Relaxed structures: Ti2Rh5Si

The amount of Ta in Ti2Rh5Si was varied, by putting it in place of one Ti atom in cells of 32 and 16 atoms. In each cell the atoms and the lattice relaxed.

Ti2Rh5Si (Pbam), relaxed in HSE06:
{"group": "Pbam", "cell": {"a": 5.333, "b": 10.404, "c": 3.896}, "sites": [["Rh", "2b", 0, 0, 0.5], ["Rh", "4g", 0.1833, 0.3954, 0], ["Rh", "4h", 0.0782, 0.7396, 0.5], ["Si", "2d", 0, 0.5, 0.5], ["Ti", "4g", 0.1743, 0.1407, 0]]}

Ta substituting for Ti in Ti2Rh5Si (Pbam), 12.5% Ta, relaxed in r2SCAN:
32
Lattice="-5.3662 -0.0079 -3.9234 5.3662 0.0079 -3.9234 -0.0155 -10.465 0" pbc="T T T"
Rh 2.268 -7.945 -5.876
Rh -0.422 -7.739 -5.885
Si -0.006 -5.228 -5.882
Rh 0.413 -2.731 -5.884
Rh -2.272 -2.508 -5.885
Si -2.673 -0.015 -5.891
Rh -0.016 -0.013 -5.879
Rh -1.703 -9.371 -3.923
Rh 3.652 -9.364 -3.923
Ta -4.44 -9.001 -3.923
Ti 0.926 -8.99 -3.923
Ti -1.759 -6.691 -3.923
Ti 3.621 -6.675 -3.923
Rh -4.383 -6.324 -3.923
Rh 0.984 -6.329 -3.923
Rh -0.999 -4.14 -3.923
Rh 4.369 -4.127 -3.923
Ti -3.628 -3.765 -3.923
Ti 1.736 -3.757 -3.923
Ti -0.949 -1.497 -3.923
Ti 4.417 -1.478 -3.923
Rh -3.678 -1.105 -3.923
Rh 1.682 -1.09 -3.923
Rh 2.268 -7.945 -1.971
Rh -0.422 -7.739 -1.962
Rh -2.689 -5.233 -1.961
Si -0.006 -5.228 -1.965
Rh 2.677 -5.225 -1.962
Rh 0.413 -2.731 -1.963
Rh -2.272 -2.508 -1.961
Si -2.673 -0.015 -1.955
Rh -0.016 -0.013 -1.967

Ta substituting for Ti in Ti2Rh5Si (Pbam), 12.5% Ta, relaxed in PBEsol:
32
Lattice="-5.3398 -0.0078 -3.9034 5.3398 0.0078 -3.9034 -0.0152 -10.426 0" pbc="T T T"
Rh -0.408 -7.723 -5.852
Si -0.007 -5.208 -5.852
Rh 0.398 -2.706 -5.854
Rh -2.273 -2.513 -5.856
Si -2.659 -0.016 -5.862
Rh 2.269 -7.901 -5.845
Rh -0.016 -0.013 -5.848
Rh -1.691 -9.329 -3.903
Rh 3.636 -9.322 -3.903
Ta -4.415 -8.967 -3.903
Ti 0.924 -8.955 -3.903
Ti -1.749 -6.668 -3.903
Ti 3.604 -6.653 -3.903
Rh -4.36 -6.305 -3.903
Rh 0.982 -6.311 -3.903
Rh -0.997 -4.118 -3.903
Rh 4.344 -4.105 -3.903
Ti -3.612 -3.749 -3.903
Ti 1.726 -3.742 -3.903
Ti -0.946 -1.493 -3.903
Ti 4.394 -1.475 -3.903
Rh -3.662 -1.11 -3.903
Rh 1.671 -1.094 -3.903
Rh 2.269 -7.901 -1.962
Rh -0.408 -7.723 -1.955
Rh -2.676 -5.213 -1.951
Si -0.007 -5.208 -1.955
Rh 2.664 -5.205 -1.952
Rh 0.398 -2.706 -1.953
Rh -2.273 -2.513 -1.951
Rh -0.016 -0.013 -1.959
Si -2.659 -0.016 -1.945

Ta substituting for Ti in Ti2Rh5Si (Pbam), 12.5% Ta, relaxed in HSE06:
32
Lattice="-5.3469 -0.0078 -3.9059 5.3469 0.0078 -3.9059 -0.0152 -10.4182 0" pbc="T T T"
Rh -0.43 -7.699 -5.861
Si -0.006 -5.204 -5.856
Rh 0.423 -2.725 -5.858
Rh -2.252 -2.49 -5.859
Si -2.661 -0.016 -5.865
Rh -0.017 -0.014 -5.853
Rh 2.249 -7.916 -5.849
Rh -1.7 -9.332 -3.906
Rh 3.636 -9.326 -3.906
Ta -4.433 -8.956 -3.906
Ti 0.915 -8.947 -3.906
Ti -1.758 -6.664 -3.906
Ti 3.601 -6.647 -3.906
Rh -4.369 -6.291 -3.906
Rh 0.977 -6.297 -3.906
Rh -0.993 -4.125 -3.906
Rh 4.356 -4.112 -3.906
Ti -3.609 -3.743 -3.906
Ti 1.736 -3.737 -3.906
Ti -0.939 -1.493 -3.906
Ti 4.406 -1.476 -3.906
Rh -3.663 -1.096 -3.906
Rh 1.678 -1.082 -3.906
Rh 2.249 -7.916 -1.963
Rh -0.43 -7.699 -1.951
Rh -2.679 -5.209 -1.952
Si -0.006 -5.204 -1.956
Rh 2.668 -5.201 -1.953
Rh 0.423 -2.725 -1.954
Rh -2.252 -2.49 -1.953
Rh -0.017 -0.014 -1.959
Si -2.661 -0.016 -1.947

Ta substituting for Ti in Ti2Rh5Si (Pbam), 25% Ta, relaxed in r2SCAN:
16
Lattice="0 0 3.9296 5.3835 0.0147 0 0.0288 10.4785 0" pbc="T T T"
Rh 3.687 1.105 0
Ta 0.943 1.479 0
Ti 3.645 3.814 0
Rh 1.012 4.153 0
Rh 4.4 6.348 0
Ti 1.767 6.722 0
Ti 4.452 8.979 0
Rh 1.709 9.388 0
Rh 2.299 2.528 1.965
Rh 4.98 2.75 1.965
Si 0.017 5.249 1.965
Rh 2.709 5.254 1.965
Rh 0.448 7.732 1.965
Rh 3.136 7.989 1.965
Si 2.742 10.465 1.965
Rh 5.381 10.469 1.965

Ta substituting for Ti in Ti2Rh5Si (Pbam), 25% Ta, relaxed in PBEsol:
16
Lattice="0 0 3.9089 5.3578 0.0139 0 0.0272 10.4429 0" pbc="T T T"
Rh 3.671 1.108 0
Ta 0.943 1.474 0
Ti 3.628 3.798 0
Rh 1.009 4.135 0
Rh 4.375 6.333 0
Ti 1.756 6.701 0
Ti 4.429 8.946 0
Rh 1.697 9.347 0
Rh 2.303 2.537 1.954
Rh 4.968 2.726 1.954
Si 0.014 5.231 1.954
Rh 2.695 5.237 1.954
Rh 0.429 7.723 1.954
Rh 3.105 7.944 1.954
Si 2.73 10.426 1.954
Rh 5.354 10.432 1.954

Ta substituting for Ti in Ti2Rh5Si (Pbam), 25% Ta, relaxed in HSE06:
16
Lattice="0 0 3.9148 5.3671 0.0145 0 0.0285 10.4263 0" pbc="T T T"
Rh 3.676 1.095 0
Ta 0.93 1.475 0
Ti 3.627 3.795 0
Rh 1.012 4.137 0
Rh 4.385 6.311 0
Ti 1.768 6.692 0
Ti 4.445 8.93 0
Rh 1.7 9.347 0
Rh 2.277 2.504 1.957
Rh 4.952 2.746 1.957
Si 0.017 5.222 1.957
Rh 2.7 5.229 1.957
Rh 0.466 7.678 1.957
Rh 3.146 7.965 1.957
Si 2.734 10.413 1.957
Rh 5.359 10.413 1.957
